Relaxed structures: TiMoAl2

In TiMoAl2, every Al atom was replaced by Cu or Ge. Each began in the structure of TiMoAl2, and the atoms and the lattice relaxed within its symmetry.

TiMoAl2 (Imm2), relaxed in BEEF-vdW (VASP):
{"group": "Imm2", "cell": {"a": 3.524, "b": 4.204, "c": 8.486}, "sites": [["Al", "2a", 0, 0, 0.4926], ["Al", "2b", 0, 0.5, 0.2412], ["Mo", "2b", 0, 0.5, 0.7413], ["Ti", "2a", 0, 0, 0.9998]]}

TiMoAl2 (Imm2), relaxed in HSE06 (our DFT code):
{"group": "Imm2", "cell": {"a": 3.473, "b": 4.197, "c": 8.458}, "sites": [["Al", "2a", 0, 0, 0.4903], ["Al", "2b", 0, 0.5, 0.242], ["Mo", "2b", 0, 0.5, 0.7391], ["Ti", "2a", 0, 0, 0.0034]]}

TiMoCu2 (started in Imm2), relaxed in PBEsol (our DFT code):
{"group": "I-4m2", "cell": {"a": 3.708, "c": 7.859}, "sites": [["Cu", "2a", 0, 0, 0], ["Cu", "2c", 0, 0.5, 0.25], ["Mo", "2d", 0, 0.5, 0.75], ["Ti", "2b", 0, 0, 0.5]]}

TiMoCu2 (Imm2), relaxed in BEEF-vdW (VASP):
{"group": "Imm2", "cell": {"a": 3.779, "b": 3.781, "c": 7.988}, "sites": [["Cu", "2a", 0, 0, 0.4937], ["Cu", "2b", 0, 0.5, 0.2437], ["Mo", "2b", 0, 0.5, 0.7437], ["Ti", "2a", 0, 0, 0.9937]]}

TiMoCu2 (started in Imm2), relaxed in r2SCAN+D3(BJ)-ATM (our DFT code):
{"group": "I-4m2", "cell": {"a": 3.719, "c": 7.882}, "sites": [["Cu", "2b", 0, 0, 0.5], ["Cu", "2d", 0, 0.5, 0.75], ["Mo", "2c", 0, 0.5, 0.25], ["Ti", "2a", 0, 0, 0]]}

TiMoCu2 (Imm2), relaxed in HSE06 (our DFT code):
{"group": "Imm2", "cell": {"a": 3.752, "b": 3.753, "c": 7.858}, "sites": [["Cu", "2a", 0, 0, 0.4937], ["Cu", "2b", 0, 0.5, 0.2437], ["Mo", "2b", 0, 0.5, 0.7437], ["Ti", "2a", 0, 0, 0.9937]]}

TiMoGe2 (Imm2), relaxed in PBEsol (our DFT code):
{"group": "Imm2", "cell": {"a": 3.412, "b": 4.146, "c": 8.51}, "sites": [["Ge", "2a", 0, 0, 0.4907], ["Ge", "2b", 0, 0.5, 0.2483], ["Mo", "2b", 0, 0.5, 0.7406], ["Ti", "2a", 0, 0, 0.9952]]}

TiMoGe2 (Imm2), relaxed in BEEF-vdW (VASP):
{"group": "Imm2", "cell": {"a": 3.465, "b": 4.191, "c": 8.63}, "sites": [["Ge", "2a", 0, 0, 0.4911], ["Ge", "2b", 0, 0.5, 0.2485], ["Mo", "2b", 0, 0.5, 0.7402], ["Ti", "2a", 0, 0, 0.995]]}

TiMoGe2 (Imm2), relaxed in r2SCAN+D3(BJ)-ATM (our DFT code):
{"group": "Imm2", "cell": {"a": 3.458, "b": 4.126, "c": 8.498}, "sites": [["Ge", "2a", 0, 0, 0.4918], ["Ge", "2b", 0, 0.5, 0.2478], ["Mo", "2b", 0, 0.5, 0.7408], ["Ti", "2a", 0, 0, 0.9943]]}

TiMoGe2 (Imm2), relaxed in HSE06 (our DFT code):
{"group": "Imm2", "cell": {"a": 3.45, "b": 4.152, "c": 8.446}, "sites": [["Ge", "2a", 0, 0, 0.4911], ["Ge", "2b", 0, 0.5, 0.2495], ["Mo", "2b", 0, 0.5, 0.7396], ["Ti", "2a", 0, 0, 0.9945]]}

TiMoCu2 (Imm2), held on the lattice of TiMoAl2, relaxed in r2SCAN (our DFT code):
{"group": "Imm2", "cell": {"a": 3.508, "b": 4.186, "c": 8.445}, "sites": [["Cu", "2a", 0, 0, 0.4992], ["Cu", "2b", 0, 0.5, 0.2363], ["Mo", "2b", 0, 0.5, 0.7396], ["Ti", "2a", 0, 0, 0.9997]]}

TiMoCu2 (Imm2), held on the lattice of TiMoAl2, relaxed in PBEsol (our DFT code):
{"group": "Imm2", "cell": {"a": 3.476, "b": 4.187, "c": 8.409}, "sites": [["Cu", "2a", 0, 0, 0.4989], ["Cu", "2b", 0, 0.5, 0.2361], ["Mo", "2b", 0, 0.5, 0.7401], ["Ti", "2a", 0, 0, 0.9997]]}

TiMoCu2 (Imm2), held on the lattice of TiMoAl2, relaxed in BEEF-vdW (VASP):
{"group": "Imm2", "cell": {"a": 3.524, "b": 4.205, "c": 8.486}, "sites": [["Cu", "2a", 0, 0, 0.4968], ["Cu", "2b", 0, 0.5, 0.2397], ["Mo", "2b", 0, 0.5, 0.7382], ["Ti", "2a", 0, 0, 0.0001]]}

TiMoCu2 (Imm2), held on the lattice of TiMoAl2, relaxed in r2SCAN+D3(BJ)-ATM (our DFT code):
{"group": "Imm2", "cell": {"a": 3.496, "b": 4.173, "c": 8.414}, "sites": [["Cu", "2a", 0, 0, 0.4991], ["Cu", "2b", 0, 0.5, 0.2364], ["Mo", "2b", 0, 0.5, 0.7398], ["Ti", "2a", 0, 0, 0.9995]]}

TiMoCu2 (Imm2), held on the lattice of TiMoAl2, relaxed in HSE06 (our DFT code):
{"group": "Imm2", "cell": {"a": 3.473, "b": 4.197, "c": 8.458}, "sites": [["Cu", "2a", 0, 0, 0.4966], ["Cu", "2b", 0, 0.5, 0.24], ["Mo", "2b", 0, 0.5, 0.7349], ["Ti", "2a", 0, 0, 0.0033]]}
